Computed properties of ScAlF6 (Fm-3m)

This crystal was derived from YGaF6 (Fm-3m) by replacing Ga by Al, then replacing Y by Sc.

The geometry is from r2SCAN (our DFT code, 500 eV cutoff) under symmetry constraints. Single-point runs followed with the hybrid HSE06 (VASP). Values from PBEsol (Quantum ESPRESSO) follow a separate relaxation.

Computing times, on virtual CPUs of a shared AMD EPYC server
Method | k-points | One run
r2SCAN (our DFT code) | 6×6×6 | 15 s on 1 CPU
PBEsol (Quantum ESPRESSO) | 6×6×6 | not given
r2SCAN+D3(BJ) (our DFT code) | 6×6×6 | 9 s on 1 CPU
TM (VASP) | 6×6×6 | not given
DD-RSH-CAM (VASP) | 3×3×3 | not given
HSE06 (VASP) | 3×3×3 | not given
RPA@r2SCAN (VASP) | n/a | not given
HSE06+BSE (VASP) | 4×4×4 | not given
One run is the wall time to compute the 8-atom cell from scratch, at fixed geometry with those k-points, plus any analysis of its bands, orbitals and charges, which differs between methods. One run of DD-RSH-CAM (VASP) leaves out the run for its permittivity. Semilocal runs correct the energies, forces and stresses of HSE06 (VASP) for a coarse k-mesh, and a single run's time leaves them out. The time of a method with +BSE in its name includes its semilocal bands and screening, but not the run whose gap it borrows. The RPA's time for a cell covers about twenty starts of its program, on the primitive cell and several k-meshes, which count as one run.

The HSE06 k-mesh is coarse, which can put its gap about 0.05 eV off.

data_ScAlF6
_symmetry_space_group_name_H-M 'Fm-3m'
_symmetry_Int_Tables_number 225
_cell_length_a 7.626
_cell_length_b 7.626
_cell_length_c 7.626
_cell_angle_alpha 90
_cell_angle_beta 90
_cell_angle_gamma 90
loop_
_atom_site_label
_atom_site_fract_x
_atom_site_fract_y
_atom_site_fract_z
F1 0 0 0.2636
Al1 0 0 0.5
Sc1 0 0 0

Sc has 6 F at 2.01 Å; Al has 6 F at 1.80 Å.

Property | r2SCAN | HSE06 | PBEsol
Band gap (eV) | 7.34 | 9.24 | 6.68
Formation energy (eV/atom) | −4.070 | n/a | −3.780
Volume per atom (Å³) | 13.86 | n/a | 13.90
Mean static permittivity | 5.7 | n/a | 6.1
Bulk modulus (GPa) | n/a | n/a | 111
Long-wavelength refractive index | 1.41 | n/a | 1.45

In r2SCAN the gap is direct; the valence edge is mainly F p; the conduction edge is mainly Sc d. The hybrid DD-RSH-CAM in the program VASP disagrees on the band gap, giving 14.75 eV. Excitons were added by the Bethe-Salpeter equation (HSE06+BSE, in VASP), on PBEsol bands moved rigidly to the gap of HSE06. In tests, such excitons' binding energies lay up to 35% above those of published calculations. The ions are held still. In a polar crystal their screening weakens the real binding, at times severalfold if it is well under 1 eV. The equation's k-mesh and limited bands can put its refractive index 5% off, or 10% near the absorption edge. HSE06's gap is often 1 to 3 eV too narrow in a wide-gap crystal, and about 1 eV in a thin film, which puts the excitons too low by as much, and an index up to 15% too high. In HSE06+BSE, the lowest direct exciton's binding energy is 3.09 eV, the lowest bright exciton's energy is 6.88 eV and the mean refractive index at 589 nm is 1.48. The binding energy counts from the smallest direct gap, and that exciton is dark or weak.

At 0 K, r2SCAN finds it unstable, with imaginary vibration at the zone centre (down to 36i cm⁻¹), though PBEsol finds no imaginary vibration at the zone centre. The RPA's numerical error is about 5 meV per atom in a crystal with a clear gap and 15 in one without, or at times three times that, so it doesn't resolve smaller differences. In RPA@r2SCAN (VASP), at the r2SCAN geometry, this crystal's formation energy from the elements is −4.007 eV/atom.